Relaxed structures: Cd2ZnS3

One point defect at a time was put into Cd2ZnS3: Zn vacancy; Cd-on-Zn antisite; Cd vacancy. The perfect cell has 30 atoms. Its lattice was held, and the atoms relaxed.

A neutral Zn vacancy in Cd2ZnS3 (Imm2), 30-atom cell, spin-polarized, relaxed in r2SCAN:
29
Lattice="-6.0196 6.058 -2.8724 -6.0196 -6.058 -2.8724 -8.0261 0 5.7448" pbc="T T T"
S -10.021 -1.922 -4.209
S -10.021 1.922 -4.209
Zn -10.002 0 -2.861
Cd -6.065 -4.068 -2.838
Cd -6.065 4.068 -2.838
S -16.137 0 -1.619
S -11.942 0 -1.616
S -7.984 0 -1.611
S -4.02 0 -1.599
S -8.027 -4.189 -1.294
S -8.027 4.189 -1.294
Cd -12.027 -1.962 -0.06
Cd -16.059 -1.944 -0.057
Cd -16.059 1.944 -0.057
Cd -12.027 1.962 -0.06
Cd -8.027 -2.022 -0.042
Cd -3.975 -1.973 0.036
Cd -8.027 2.022 -0.042
Cd -3.975 1.973 0.036
S -14.042 -1.92 1.509
S -10.031 -1.909 1.529
S -6.039 -1.898 1.53
S -14.042 1.92 1.509
S -10.031 1.909 1.529
S -6.039 1.898 1.53
Zn -14.024 0 2.84
Zn -10.046 0 2.872
Zn -6.053 0 2.916
S -8.066 0 4.166

A neutral Zn vacancy in Cd2ZnS3 (Imm2), 30-atom cell, spin-polarized, relaxed in PBE:
29
Lattice="-6.0826 6.1117 -2.8941 -6.0826 -6.1117 -2.8941 -8.1102 0 5.7883" pbc="T T T"
S -10.135 -1.937 -4.247
S -10.135 1.937 -4.247
Cd -6.136 -4.097 -2.862
Zn -10.106 0 -2.873
Cd -6.136 4.097 -2.862
S -16.322 0 -1.616
S -12.057 0 -1.613
S -8.062 0 -1.62
S -4.061 0 -1.607
S -8.115 -4.21 -1.32
S -8.115 4.21 -1.32
Cd -12.142 -1.978 -0.056
Cd -12.142 1.978 -0.056
Cd -16.234 -1.96 -0.048
Cd -8.106 -2.042 -0.042
Cd -4.017 -1.997 0.034
Cd -16.234 1.96 -0.048
Cd -8.106 2.042 -0.042
Cd -4.017 1.997 0.034
S -14.185 -1.936 1.511
S -10.128 -1.933 1.541
S -6.099 -1.919 1.539
S -14.185 1.936 1.511
S -10.128 1.933 1.541
S -6.099 1.919 1.539
Zn -14.17 0 2.859
Zn -10.152 0 2.892
Zn -6.121 0 2.941
S -8.154 0 4.202

A neutral Cd-on-Zn antisite in Cd2ZnS3 (Imm2), 30-atom cell, relaxed in r2SCAN:
30
Lattice="-6.0196 6.058 -2.8724 -6.0196 -6.058 -2.8724 -8.0261 0 5.7448" pbc="T T T"
S -10.067 -1.906 -4.213
S -10.067 1.906 -4.213
Zn -9.976 0 -2.881
Cd -14.043 0 -2.839
S -7.982 0 -1.632
S -4.018 0 -1.608
S -16.205 0 -1.513
S -11.878 0 -1.517
S -8.036 -4.019 -1.43
S -8.036 4.019 -1.43
Cd -16.069 -1.996 0.035
Cd -11.993 -2.011 0.007
Cd -4.053 -1.988 -0.034
Cd -8.027 -1.94 -0.008
Cd -8.027 1.94 -0.008
Cd -16.069 1.996 0.035
Cd -11.993 2.011 0.007
Cd -4.053 1.988 -0.034
S -14.021 -1.896 1.504
S -6.028 -1.901 1.539
S -14.021 1.896 1.504
S -6.028 1.901 1.539
S -10.008 -1.919 1.56
S -10.008 1.919 1.56
Cd -14.037 -4.06 2.819
Cd -14.037 4.06 2.819
Zn -14.018 0 2.851
Zn -10.053 0 2.872
Zn -6.081 0 2.88
S -8.067 0 4.14

A neutral Cd-on-Zn antisite in Cd2ZnS3 (Imm2), 30-atom cell, relaxed in PBE:
30
Lattice="-6.0826 6.1117 -2.8941 -6.0826 -6.1117 -2.8941 -8.1102 0 5.7883" pbc="T T T"
S -10.17 -1.926 -4.25
S -10.17 1.926 -4.25
Cd -14.191 0 -2.868
Zn -10.085 0 -2.902
S -8.07 0 -1.637
S -4.061 0 -1.615
S -16.366 0 -1.525
S -12.012 0 -1.529
S -8.119 -4.054 -1.443
S -8.119 4.054 -1.443
Cd -16.237 -2.013 0.034
Cd -12.122 -2.026 0.01
Cd -8.109 -1.961 -0.005
Cd -4.093 -2.008 -0.031
Cd -16.237 2.013 0.034
Cd -12.122 2.026 0.01
Cd -8.109 1.961 -0.005
Cd -4.093 2.008 -0.031
S -14.171 -1.918 1.513
S -6.09 -1.923 1.547
S -14.171 1.918 1.513
S -6.09 1.923 1.547
S -10.114 -1.939 1.566
S -10.114 1.939 1.566
Cd -14.185 -4.095 2.846
Cd -14.185 4.095 2.846
Zn -14.168 0 2.874
Zn -10.156 0 2.894
Zn -6.139 0 2.9
S -8.147 0 4.175

A neutral Cd vacancy in Cd2ZnS3 (Imm2), 30-atom cell, spin-polarized, relaxed in r2SCAN:
29
Lattice="-6.0196 6.058 -2.8724 -6.0196 -6.058 -2.8724 -8.0261 0 5.7448" pbc="T T T"
S -10.042 -1.934 -4.224
S -10.011 1.917 -4.22
Zn -14.055 0.027 -2.904
Zn -10.008 -0.018 -2.878
Zn -6.027 -0.022 -2.867
Cd -6.06 4.068 -2.878
Cd -6.084 -4.061 -2.813
S -16.068 -0.009 -1.606
S -12.031 -0.007 -1.62
S -8.017 0.006 -1.644
S -4.005 -0.011 -1.607
S -8.03 -4.091 -1.262
S -8.089 4.126 -1.335
Cd -16.042 2.04 -0.062
Cd -12.058 2.017 -0.055
Cd -16.023 -1.984 0.003
Cd -11.897 -1.975 0.004
Cd -4.134 -1.984 0.011
Cd -8.027 1.916 -0.009
Cd -3.949 1.971 0.04
S -13.974 -1.927 1.515
S -9.865 -1.889 1.493
S -6.162 -1.89 1.513
S -14.054 1.897 1.53
S -10.054 1.91 1.526
S -6.016 1.914 1.537
Zn -10.02 -0.033 2.854
Zn -6.05 -0.017 2.868
S -8.041 0.022 4.174

A neutral Cd vacancy in Cd2ZnS3 (Imm2), 30-atom cell, spin-polarized, relaxed in PBE (doubtful):
29
Lattice="-6.0826 6.1117 -2.8941 -6.0826 -6.1117 -2.8941 -8.1102 0 5.7883" pbc="T T T"
S -10.145 -1.947 -4.253
S -10.126 1.944 -4.257
Zn -14.192 0.019 -2.927
Zn -10.101 -0.005 -2.892
Zn -6.109 -0.009 -2.884
Cd -6.111 4.105 -2.903
Cd -6.143 -4.105 -2.847
S -16.224 -0.002 -1.607
S -12.152 -0.005 -1.622
S -8.104 0.001 -1.643
S -4.061 -0.008 -1.611
S -8.112 -4.152 -1.299
S -8.152 4.155 -1.349
Cd -16.214 2.072 -0.055
Cd -12.172 2.05 -0.059
Cd -16.201 -2.002 0
Cd -12.045 -1.988 0.024
Cd -4.162 -1.999 0.024
Cd -8.11 1.926 -0.011
Cd -4.003 1.992 0.042
S -14.146 -1.942 1.531
S -10.001 -1.912 1.501
S -6.202 -1.913 1.514
S -14.195 1.924 1.53
S -10.154 1.926 1.54
S -6.083 1.937 1.553
Zn -10.141 -0.048 2.872
Zn -6.092 -0.032 2.878
S -8.121 0.013 4.194
